WCrO6 (P6/mmm)

This crystal was built from WMoO6 (P6/mmm; itself made from WO3 by substitution) by replacing Mo by Cr.

How was it computed?
The geometry is from LDA (VASP, 520 eV cutoff) under symmetry constraints. Values from the machine-learned potential PET-OMat-S follow a separate relaxation.

Computing times, on virtual CPUs of a shared server
Method | k-points | One run
LDA (VASP) | 5×5×4 | 3.1 min on 4 CPUs
PET-OMat-S | n/a | under 1 s on 1 CPU
One run is the wall time to compute the 24-atom cell from scratch, at fixed geometry with those k-points, plus any analysis of its bands, orbitals and charges, which differs between methods.

A machine-learned potential finds that this structure, once disturbed, distorts and gains at least 119 meV per atom. The properties listed below are for a state with no moment on Cr.

What does the calculation predict?
Formation energy (eV/atom): LDA gives −1.995
Volume per atom (Å³): LDA gives 13.65, PET-OMat-S gives 14.98
Bulk modulus (GPa): PET-OMat-S gives 114

It has no band gap in LDA.

What is known of its stability?
At 0 K, PET-OMat-S finds it unstable, with imaginary vibration at the zone centre (down to 325i cm⁻¹).

Where are the atoms?
The crystal is hexagonal (P6/mmm). Its primitive cell in fractional coordinates:
a, b, c = 7.182, 7.182, 7.335 Å; α, β, γ = 90°, 90°, 120°
O 0.2096 0.4191 0
O 0.5809 0.7904 0
O 0.7904 0.5809 0
O 0.7904 0.2096 0
O 0 0.5 0.2576
O 0.5 0 0.2576
O 0.5 0.5 0.2576
O 0.2096 0.7904 0
O 0.4191 0.2096 0
O 0.2195 0.439 0.5
O 0.561 0.7805 0.5
O 0.7805 0.561 0.5
O 0.7805 0.2195 0.5
O 0 0.5 0.7424
O 0.5 0 0.7424
O 0.5 0.5 0.7424
O 0.2195 0.7805 0.5
O 0.439 0.2195 0.5
Cr 0.5 0.5 0.5
Cr 0 0.5 0.5
Cr 0.5 0 0.5
W 0.5 0.5 0
W 0 0.5 0
W 0.5 0 0

Cr has 6 O at 1.78 to 1.84 Å; W has 6 O at 1.86 to 1.89 Å.